Relaxed structures: CdSiAs2

Shear strain was applied to CdSiAs2 between [110] and [001]. The strain is the decrease of the right angle between them, in hundredths of a radian. Only the atoms relaxed in the strained cells.

CdSiAs2 (I-42d), relaxed in PBEsol+D3 (GPAW):
{"group": "I-42d", "cell": {"a": 5.828, "c": 10.887}, "sites": [["As", "8d", 0.2145, 0.75, 0.625], ["Cd", "4a", 0, 0, 0], ["Si", "4b", 0, 0, 0.5]]}

CdSiAs2 (I-42d), relaxed in B3LYP+SOC (our DFT code):
{"group": "I-42d", "cell": {"a": 5.993, "c": 11.171}, "sites": [["As", "8d", 0.2093, 0.75, 0.625], ["Cd", "4a", 0, 0, 0], ["Si", "4b", 0, 0, 0.5]]}

CdSiAs2 (I-42d), +1.5% shear strain between [110] and [001], relaxed in HSE06 (our DFT code):
{"group": "Cc", "cell": {"a": 8.37, "b": 8.37, "c": 6.845, "beta": 126.82}, "sites": [["As", "4a", 0.0217, 0.1456, 0.7509], ["As", "4a", 0.48, 0.1047, 0.7491], ["Cd", "4a", 0.3735, 0.3757, 0.5], ["Si", "4a", 0.3748, 0.1254, 0.0001]]}

CdSiAs2 (I-42d), +1.5% shear strain between [110] and [001], relaxed in PBEsol (our DFT code):
{"group": "Cc", "cell": {"a": 8.309, "b": 8.309, "c": 6.828, "beta": 126.61}, "sites": [["As", "4a", 0.02, 0.1438, 0.751], ["As", "4a", 0.4818, 0.1066, 0.749], ["Cd", "4a", 0.3734, 0.3758, 0.4999], ["Si", "4a", 0.3748, 0.1254, 0.0001]]}

CdSiAs2 (I-42d), +1.5% shear strain between [110] and [001], relaxed in r2SCAN (our DFT code):
{"group": "Cc", "cell": {"a": 8.369, "b": 8.369, "c": 6.837, "beta": 126.87}, "sites": [["As", "4a", 0.0216, 0.1454, 0.7509], ["As", "4a", 0.4801, 0.105, 0.749], ["Cd", "4a", 0.3735, 0.3758, 0.5], ["Si", "4a", 0.3748, 0.1254, 0.0001]]}

CdSiAs2 (I-42d), +1.5% shear strain between [110] and [001], relaxed in PBEsol+D3 (GPAW):
{"group": "Cc", "cell": {"a": 8.243, "b": 8.242, "c": 6.778, "beta": 126.58}, "sites": [["As", "4a", 0.0192, 0.1429, 0.7509], ["As", "4a", 0.4827, 0.1075, 0.749], ["Cd", "4a", 0.3733, 0.3758, 0.4999], ["Si", "4a", 0.3748, 0.1254, 0.0001]]}

CdSiAs2 (I-42d), +1.5% shear strain between [110] and [001], relaxed in r2SCAN+rVV10 (our DFT code):
{"group": "Cc", "cell": {"a": 8.342, "b": 8.342, "c": 6.81, "beta": 126.91}, "sites": [["As", "4a", 0.0214, 0.1452, 0.751], ["As", "4a", 0.4804, 0.1053, 0.7489], ["Cd", "4a", 0.3734, 0.3759, 0.5], ["Si", "4a", 0.3749, 0.1254, 0.0001]]}

CdSiAs2 (I-42d), +1.5% shear strain between [110] and [001], relaxed in SCAN+rVV10 (VASP):
{"group": "Cc", "cell": {"a": 8.327, "b": 8.327, "c": 6.811, "beta": 126.82}, "sites": [["As", "4a", 0.0219, 0.1461, 0.7524], ["As", "4a", 0.48, 0.1069, 0.7477], ["Cd", "4a", 0.3726, 0.3786, 0.4994], ["Si", "4a", 0.3755, 0.1247, 0.0004]]}

CdSiAs2 (I-42d), +1.5% shear strain between [110] and [001], relaxed in B3LYP+SOC (our DFT code):
{"group": "Cc", "cell": {"a": 8.476, "b": 8.476, "c": 6.96, "beta": 126.65}, "sites": [["As", "4a", 0.0214, 0.1455, 0.7507], ["As", "4a", 0.48, 0.1048, 0.7493], ["Cd", "4a", 0.3737, 0.3756, 0.4999], ["Si", "4a", 0.3748, 0.1253, 0.0001]]}

CdSiAs2 (I-42d), +3% shear strain between [110] and [001], relaxed in HSE06 (our DFT code):
{"group": "Cc", "cell": {"a": 8.371, "b": 8.37, "c": 6.795, "beta": 126.28}, "sites": [["As", "4a", 0.023, 0.1456, 0.7517], ["As", "4a", 0.4803, 0.1049, 0.7482], ["Cd", "4a", 0.372, 0.3763, 0.4998], ["Si", "4a", 0.3747, 0.1259, 0.0003]]}

CdSiAs2 (I-42d), +3% shear strain between [110] and [001], relaxed in PBEsol (our DFT code):
{"group": "Cc", "cell": {"a": 8.31, "b": 8.309, "c": 6.778, "beta": 126.07}, "sites": [["As", "4a", 0.0214, 0.144, 0.7519], ["As", "4a", 0.4821, 0.107, 0.748], ["Cd", "4a", 0.3717, 0.3767, 0.4998], ["Si", "4a", 0.3748, 0.1258, 0.0003]]}

CdSiAs2 (I-42d), +3% shear strain between [110] and [001], relaxed in r2SCAN (our DFT code):
{"group": "Cc", "cell": {"a": 8.37, "b": 8.369, "c": 6.787, "beta": 126.33}, "sites": [["As", "4a", 0.023, 0.1456, 0.7519], ["As", "4a", 0.4804, 0.1052, 0.748], ["Cd", "4a", 0.3718, 0.3766, 0.4998], ["Si", "4a", 0.3748, 0.1258, 0.0003]]}

CdSiAs2 (I-42d), +3% shear strain between [110] and [001], relaxed in PBEsol+D3 (GPAW):
{"group": "Cc", "cell": {"a": 8.243, "b": 8.242, "c": 6.729, "beta": 126.03}, "sites": [["As", "4a", 0.0207, 0.1431, 0.7519], ["As", "4a", 0.4831, 0.1078, 0.748], ["Cd", "4a", 0.3715, 0.3766, 0.4998], ["Si", "4a", 0.3747, 0.1258, 0.0003]]}

CdSiAs2 (I-42d), +3% shear strain between [110] and [001], relaxed in r2SCAN+rVV10 (our DFT code):
{"group": "Cc", "cell": {"a": 8.343, "b": 8.342, "c": 6.76, "beta": 126.36}, "sites": [["As", "4a", 0.0228, 0.1454, 0.7521], ["As", "4a", 0.4807, 0.1056, 0.7478], ["Cd", "4a", 0.3717, 0.3768, 0.4998], ["Si", "4a", 0.3748, 0.1258, 0.0003]]}

CdSiAs2 (I-42d), +3% shear strain between [110] and [001], relaxed in SCAN+rVV10 (VASP):
{"group": "Cc", "cell": {"a": 8.328, "b": 8.327, "c": 6.762, "beta": 126.27}, "sites": [["As", "4a", 0.0227, 0.1455, 0.7523], ["As", "4a", 0.4808, 0.1061, 0.7475], ["Cd", "4a", 0.3716, 0.3774, 0.5], ["Si", "4a", 0.3749, 0.1256, 0.0001]]}

CdSiAs2 (I-42d), +3% shear strain between [110] and [001], relaxed in B3LYP+SOC (our DFT code):
{"group": "Cc", "cell": {"a": 8.477, "b": 8.476, "c": 6.909, "beta": 126.1}, "sites": [["As", "4a", 0.0225, 0.1455, 0.7513], ["As", "4a", 0.4804, 0.105, 0.7486], ["Cd", "4a", 0.3724, 0.376, 0.4998], ["Si", "4a", 0.3747, 0.1257, 0.0003]]}

CdSiAs2 (I-42d), +4.5% shear strain between [110] and [001], relaxed in HSE06 (our DFT code):
{"group": "Cc", "cell": {"a": 8.372, "b": 8.37, "c": 6.746, "beta": 125.73}, "sites": [["As", "4a", 0.0243, 0.1457, 0.7524], ["As", "4a", 0.4807, 0.1051, 0.7473], ["Cd", "4a", 0.3704, 0.377, 0.4996], ["Si", "4a", 0.3746, 0.1263, 0.0006]]}

CdSiAs2 (I-42d), +4.5% shear strain between [110] and [001], relaxed in PBEsol (our DFT code):
{"group": "Cc", "cell": {"a": 8.311, "b": 8.309, "c": 6.729, "beta": 125.52}, "sites": [["As", "4a", 0.0229, 0.1441, 0.7528], ["As", "4a", 0.4824, 0.1073, 0.7469], ["Cd", "4a", 0.37, 0.3775, 0.4995], ["Si", "4a", 0.3747, 0.1262, 0.0008]]}

CdSiAs2 (I-42d), +4.5% shear strain between [110] and [001], relaxed in r2SCAN (our DFT code):
{"group": "Cc", "cell": {"a": 8.371, "b": 8.369, "c": 6.738, "beta": 125.78}, "sites": [["As", "4a", 0.0243, 0.1456, 0.7527], ["As", "4a", 0.4807, 0.1055, 0.747], ["Cd", "4a", 0.3702, 0.3774, 0.4996], ["Si", "4a", 0.3748, 0.1262, 0.0007]]}

CdSiAs2 (I-42d), +4.5% shear strain between [110] and [001], relaxed in PBEsol+D3 (GPAW):
{"group": "Cc", "cell": {"a": 8.244, "b": 8.242, "c": 6.68, "beta": 125.48}, "sites": [["As", "4a", 0.0222, 0.1431, 0.7528], ["As", "4a", 0.4835, 0.1081, 0.747], ["Cd", "4a", 0.3697, 0.3773, 0.4995], ["Si", "4a", 0.3746, 0.1263, 0.0008]]}

CdSiAs2 (I-42d), +4.5% shear strain between [110] and [001], relaxed in r2SCAN+rVV10 (our DFT code):
{"group": "Cc", "cell": {"a": 8.344, "b": 8.342, "c": 6.71, "beta": 125.82}, "sites": [["As", "4a", 0.0243, 0.1454, 0.753], ["As", "4a", 0.481, 0.1059, 0.7467], ["Cd", "4a", 0.37, 0.3776, 0.4996], ["Si", "4a", 0.3748, 0.1263, 0.0007]]}

CdSiAs2 (I-42d), +4.5% shear strain between [110] and [001], relaxed in SCAN+rVV10 (VASP):
{"group": "Cc", "cell": {"a": 8.329, "b": 8.327, "c": 6.712, "beta": 125.72}, "sites": [["As", "4a", 0.0235, 0.1452, 0.7524], ["As", "4a", 0.4814, 0.106, 0.7471], ["Cd", "4a", 0.3707, 0.3774, 0.5001], ["Si", "4a", 0.3744, 0.1261, 0.0003]]}

CdSiAs2 (I-42d), +4.5% shear strain between [110] and [001], relaxed in B3LYP+SOC (our DFT code):
{"group": "Cc", "cell": {"a": 8.478, "b": 8.476, "c": 6.859, "beta": 125.55}, "sites": [["As", "4a", 0.0236, 0.1456, 0.7519], ["As", "4a", 0.4807, 0.1052, 0.7478], ["Cd", "4a", 0.371, 0.3765, 0.4996], ["Si", "4a", 0.3747, 0.126, 0.0006]]}
